AuHgS (Cmcm)

This crystal was modelled from AgCuS (Cmc21) by replacing Ag by Au, then replacing Cu by Hg.

Method
We optimised the atoms and lattice with plane-wave PBEsol in VASP, keeping the symmetry. For comparison we relaxed it with the machine-learned potential PET-OMAD-S, r2SCAN (VASP) and optPBE-vdW (VASP).

Computing times, on virtual CPUs of a shared Intel Xeon server
Method | k-points | One run
PBEsol (VASP) | 10×10×4 | 4 min on 1 CPU
optPBE-vdW (VASP) | 10×10×4 | 3.4 min on 2 CPUs
r2SCAN (VASP) | 10×10×4 | 4.1 min on 8 CPUs
HSE06 (VASP) | 6×6×3 | 17 min on 16 CPUs
PET-OMAD-S | n/a | under 1 s on 1 CPU
One run is the wall time to compute the 6-atom cell from scratch, at fixed geometry with those k-points, plus any analysis of its bands, orbitals and charges, which differs between methods.

An atom moved by 1.1 Å as the cell relaxed, so its bonds may not be those that it was built with. The cell's proportions changed by 82% as it relaxed. A machine-learned potential finds that this structure, once disturbed, distorts and gains at least 160 meV per atom. The formation energy's elemental references include the S8 molecule. optPBE-vdW is a nonlocal van der Waals functional whose exchange was fitted to molecular dimers. The density of states is a broadened average over interpolated bands, and can be 20% or more from the value at the Fermi level itself.

Structure
{"space_group": "Cmcm (No. 63)", "abc_angstrom": [4.172, 10.603, 6.602], "angles": [90, 90, 90], "sites": [["S", "4c", 0, 0.1545, 0.75], ["Hg", "4c", 0, 0.6008, 0.25], ["Au", "4a", 0, 0, 0]]}

Properties
Property | PBEsol | PET-OMAD-S | r2SCAN | optPBE-vdW
Formation energy (eV/atom) | 0.073 | 0.050 | n/a | 0.047
Volume per atom (Å³) | 24.34 | 23.62 | 24.99 | 26.46
Density of states at E_F (states/eV per atom) | 0.53 | n/a | 0.52 | 0.68

It has no band gap in PBEsol, and the states at the Fermi level are mainly S p, Au d and Hg s. Local-orbital PBEsol in the program SIESTA has no result, as it relaxes the crystal to another structure.

Stability
At 0 K, PBEsol finds a vibration that is very soft or unstable. In PBEsol it is unstable against its elements.